Relaxed structures: Hf3AlC

In Hf3AlC, one C atom in 6 was replaced by N or S. All runs used one cell of 30 atoms, in which the atoms and the lattice relaxed.

Hf3AlC (Cmcm), relaxed in BEEF-vdW (VASP):
{"group": "Cmcm", "cell": {"a": 3.354, "b": 11.499, "c": 9.03}, "sites": [["Al", "4c", 0, 0.251, 0.75], ["C", "4a", 0, 0, 0], ["Hf", "4c", 0, 0.0407, 0.25], ["Hf", "8f", 0, 0.371, 0.0401]]}

N substituting for C in Hf3AlC (Cmcm), 1 in 6, relaxed in r2SCAN (VASP):
{"group": "C2/m", "cell": {"a": 11.438, "b": 10.006, "c": 8.966, "beta": 90.05}, "sites": [["Al", "4i", 0.2487, 0.5, 0.7505], ["Al", "8j", 0.2489, 0.1664, 0.751], ["C", "2c", 0, 0, 0.5], ["C", "4g", 0, 0.3328, 0], ["C", "4h", 0, 0.3335, 0.5], ["Hf", "4i", 0.0421, 0, 0.7498], ["Hf", "4i", 0.129, 0.5, 0.4595], ["Hf", "4i", 0.1291, 0.5, 0.0399], ["Hf", "8j", 0.0416, 0.3322, 0.7501], ["Hf", "8j", 0.128, 0.1653, 0.0402], ["Hf", "8j", 0.1289, 0.1663, 0.4586], ["N", "2a", 0, 0, 0]]}

N substituting for C in Hf3AlC (Cmcm), 1 in 6, relaxed in PBEsol (VASP):
{"group": "C2/m", "cell": {"a": 11.375, "b": 9.947, "c": 8.936, "beta": 90.05}, "sites": [["Al", "4i", 0.2488, 0.5, 0.7504], ["Al", "8j", 0.2491, 0.1665, 0.751], ["C", "2c", 0, 0, 0.5], ["C", "4g", 0, 0.3329, 0], ["C", "4h", 0, 0.3335, 0.5], ["Hf", "4i", 0.041, 0, 0.7499], ["Hf", "4i", 0.1289, 0.5, 0.4599], ["Hf", "4i", 0.129, 0.5, 0.0394], ["Hf", "8j", 0.0404, 0.3322, 0.7501], ["Hf", "8j", 0.1278, 0.1651, 0.0397], ["Hf", "8j", 0.1289, 0.1664, 0.4592], ["N", "2a", 0, 0, 0]]}

N substituting for C in Hf3AlC (Cmcm), 1 in 6, relaxed in BEEF-vdW (VASP):
{"group": "C2/m", "cell": {"a": 11.474, "b": 10.048, "c": 9.007, "beta": 90.05}, "sites": [["Al", "4i", 0.2486, 0.5, 0.7504], ["Al", "8j", 0.2488, 0.1664, 0.7509], ["C", "2c", 0, 0, 0.5], ["C", "4g", 0, 0.3329, 0], ["C", "4h", 0, 0.3335, 0.5], ["Hf", "4i", 0.0417, 0, 0.7495], ["Hf", "4i", 0.1291, 0.5, 0.4595], ["Hf", "4i", 0.1292, 0.5, 0.04], ["Hf", "8j", 0.0412, 0.3324, 0.7501], ["Hf", "8j", 0.1284, 0.1657, 0.0402], ["Hf", "8j", 0.1291, 0.1664, 0.4586], ["N", "2a", 0, 0, 0]]}

S substituting for C in Hf3AlC (Cmcm), 1 in 6, relaxed in r2SCAN (VASP):
{"group": "C2/m", "cell": {"a": 11.47, "b": 10.137, "c": 9.052, "beta": 90.26}, "sites": [["Al", "4i", 0.2496, 0, 0.7507], ["Al", "8j", 0.2469, 0.163, 0.2522], ["C", "2c", 0, 0, 0.5], ["C", "4g", 0, 0.3351, 0], ["C", "4h", 0, 0.3341, 0.5], ["Hf", "4i", 0.0436, 0, 0.2653], ["Hf", "4i", 0.1286, 0.5, 0.5397], ["Hf", "4i", 0.1288, 0.5, 0.9567], ["Hf", "8j", 0.0433, 0.3358, 0.2518], ["Hf", "8j", 0.1283, 0.1687, 0.5435], ["Hf", "8j", 0.135, 0.1803, 0.9551], ["S", "2a", 0, 0, 0]]}

S substituting for C in Hf3AlC (Cmcm), 1 in 6, relaxed in PBEsol (VASP):
{"group": "C2/m", "cell": {"a": 11.398, "b": 10.077, "c": 9.023, "beta": 90.33}, "sites": [["Al", "4i", 0.2492, 0, 0.7509], ["Al", "8j", 0.2469, 0.1631, 0.2524], ["C", "2c", 0, 0, 0.5], ["C", "4g", 0, 0.3356, 0], ["C", "4h", 0, 0.334, 0.5], ["Hf", "4i", 0.0423, 0, 0.2651], ["Hf", "4i", 0.1287, 0.5, 0.5389], ["Hf", "4i", 0.1289, 0.5, 0.9569], ["Hf", "8j", 0.042, 0.3362, 0.2517], ["Hf", "8j", 0.1282, 0.1686, 0.5428], ["Hf", "8j", 0.1348, 0.1807, 0.9557], ["S", "2a", 0, 0, 0]]}

S substituting for C in Hf3AlC (Cmcm), 1 in 6, relaxed in BEEF-vdW (VASP):
{"group": "C2/m", "cell": {"a": 11.501, "b": 10.18, "c": 9.093, "beta": 90.33}, "sites": [["Al", "4i", 0.2495, 0, 0.7508], ["Al", "8j", 0.2466, 0.1627, 0.2523], ["C", "2c", 0, 0, 0.5], ["C", "4g", 0, 0.3354, 0], ["C", "4h", 0, 0.3341, 0.5], ["Hf", "4i", 0.0428, 0, 0.2655], ["Hf", "4i", 0.1288, 0.5, 0.5395], ["Hf", "4i", 0.1291, 0.5, 0.9567], ["Hf", "8j", 0.0428, 0.336, 0.2518], ["Hf", "8j", 0.1285, 0.1688, 0.5435], ["Hf", "8j", 0.1352, 0.1807, 0.9549], ["S", "2a", 0, 0, 0]]}
